Relaxed structures: BaMnFeAs2

In BaMnFeAs2, one Mn atom in 5 was replaced by Cu or Cd. All runs used one cell of 25 atoms, in which the atoms and the lattice relaxed.

Cu substituting for Mn in BaMnFeAs2 (I-4m2), 1 in 5, spin-polarized, relaxed in r2SCAN:
{"group": "I-4", "cell": {"a": 9.18, "c": 13.235}, "sites": [["As", "4e", 0, 0, 0.3571], ["As", "8g", 0.0959, 0.6985, 0.8567], ["As", "8g", 0.098, 0.7007, 0.1394], ["Ba", "2a", 0, 0, 0], ["Ba", "8g", 0.0995, 0.6997, 0.5002], ["Cu", "2d", 0, 0.5, 0.75], ["Fe", "2c", 0, 0.5, 0.25], ["Fe", "8g", 0.1027, 0.2042, 0.7492], ["Mn", "8g", 0.1022, 0.2026, 0.251]]}

Cu substituting for Mn in BaMnFeAs2 (I-4m2), 1 in 5, spin-polarized, relaxed in PBEsol (doubtful):
{"group": "I-4", "cell": {"a": 8.728, "c": 12.898}, "sites": [["As", "4e", 0, 0, 0.3518], ["As", "8g", 0.1015, 0.7, 0.1448], ["As", "8g", 0.1038, 0.7044, 0.8532], ["Ba", "2a", 0, 0, 0], ["Ba", "8g", 0.0984, 0.6988, 0.5018], ["Cu", "2d", 0, 0.5, 0.75], ["Fe", "2c", 0, 0.5, 0.25], ["Fe", "8g", 0.1014, 0.1988, 0.7521], ["Mn", "8g", 0.0984, 0.2042, 0.249]]}

Cd substituting for Mn in BaMnFeAs2 (I-4m2), 1 in 5, spin-polarized, relaxed in r2SCAN:
{"group": "I-4", "cell": {"a": 9.264, "c": 13.303}, "sites": [["As", "4e", 0, 0, 0.359], ["As", "8g", 0.0988, 0.6994, 0.1427], ["As", "8g", 0.1041, 0.7109, 0.8635], ["Ba", "2a", 0, 0, 0], ["Ba", "8g", 0.098, 0.6983, 0.4988], ["Cd", "2d", 0, 0.5, 0.75], ["Fe", "2c", 0, 0.5, 0.25], ["Fe", "8g", 0.1006, 0.1978, 0.7494], ["Mn", "8g", 0.1001, 0.2023, 0.2525]]}

Cd substituting for Mn in BaMnFeAs2 (I-4m2), 1 in 5, spin-polarized, relaxed in PBEsol (doubtful):
{"group": "I-4", "cell": {"a": 8.655, "c": 13.229}, "sites": [["As", "4e", 0, 0, 0.358], ["As", "8g", 0.1007, 0.6962, 0.1476], ["As", "8g", 0.1102, 0.7195, 0.861], ["Ba", "2a", 0, 0, 0], ["Ba", "8g", 0.0972, 0.6988, 0.5011], ["Cd", "2d", 0, 0.5, 0.75], ["Fe", "2c", 0, 0.5, 0.25], ["Fe", "8g", 0.1008, 0.1944, 0.7492], ["Mn", "8g", 0.0954, 0.1969, 0.252]]}
